Relaxed structures: KI

In KI, a fraction x of the K atoms was replaced by Rb. Every composition used one cell of 8 atoms with 4 of these sites, and the atoms and the lattice relaxed.

RbK3I4 (Pm-3m), relaxed in PBEsol (VASP):
{"group": "Pm-3m", "cell": {"a": 7.097}, "sites": [["I", "1b", 0.5, 0.5, 0.5], ["I", "3d", 0, 0, 0.5], ["K", "3c", 0, 0.5, 0.5], ["Rb", "1a", 0, 0, 0]]}

RbK3I4 (Pm-3m), relaxed in PBE (CP2K):
{"group": "Pm-3m", "cell": {"a": 7.279}, "sites": [["I", "1b", 0.5, 0.5, 0.5], ["I", "3d", 0, 0, 0.5], ["K", "3c", 0, 0.5, 0.5], ["Rb", "1a", 0, 0, 0]]}

Rb3KI4 (Pm-3m), relaxed in PBEsol (VASP):
{"group": "Pm-3m", "cell": {"a": 7.237}, "sites": [["I", "1a", 0, 0, 0], ["I", "3c", 0, 0.5, 0.5], ["K", "1b", 0.5, 0.5, 0.5], ["Rb", "3d", 0, 0, 0.5]]}

Rb3KI4 (Pm-3m), relaxed in PBE (CP2K):
{"group": "Pm-3m", "cell": {"a": 7.438}, "sites": [["I", "1a", 0, 0, 0], ["I", "3c", 0, 0.5, 0.5], ["K", "1b", 0.5, 0.5, 0.5], ["Rb", "3d", 0, 0, 0.5]]}
